Relaxed structures: In4Ga3As7

In In4Ga3As7, every In atom was replaced by Al or Sb. Each began in the structure of In4Ga3As7, and the atoms and the lattice relaxed within its symmetry.

In4Ga3As7 (R3m), relaxed in PBE (VASP):
{"group": "R3m", "cell": {"a": 4.245, "c": 72.997}, "sites": [["As", "3a", 0, 0, 0.0044], ["As", "3a", 0, 0, 0.1384], ["As", "3a", 0, 0, 0.2877], ["As", "3a", 0, 0, 0.4272], ["As", "3a", 0, 0, 0.5713], ["As", "3a", 0, 0, 0.7158], ["As", "3a", 0, 0, 0.8548], ["Ga", "3a", 0, 0, 0.1043], ["Ga", "3a", 0, 0, 0.393], ["Ga", "3a", 0, 0, 0.6816], ["In", "3a", 0, 0, 0.2512], ["In", "3a", 0, 0, 0.5348], ["In", "3a", 0, 0, 0.8183], ["In", "3a", 0, 0, 0.9677]]}

Al4Ga3As7 (R3m), relaxed in PBE (VASP):
{"group": "R3m", "cell": {"a": 4.059, "c": 69.568}, "sites": [["Al", "3a", 0, 0, 0.25], ["Al", "3a", 0, 0, 0.5358], ["Al", "3a", 0, 0, 0.8216], ["Al", "3a", 0, 0, 0.9642], ["As", "3a", 0, 0, 0.1431], ["As", "3a", 0, 0, 0.2857], ["As", "3a", 0, 0, 0.4286], ["As", "3a", 0, 0, 0.5715], ["As", "3a", 0, 0, 0.7143], ["As", "3a", 0, 0, 0.8573], ["As", "3a", 0, 0, 0.9998], ["Ga", "3a", 0, 0, 0.1073], ["Ga", "3a", 0, 0, 0.3929], ["Ga", "3a", 0, 0, 0.6785]]}
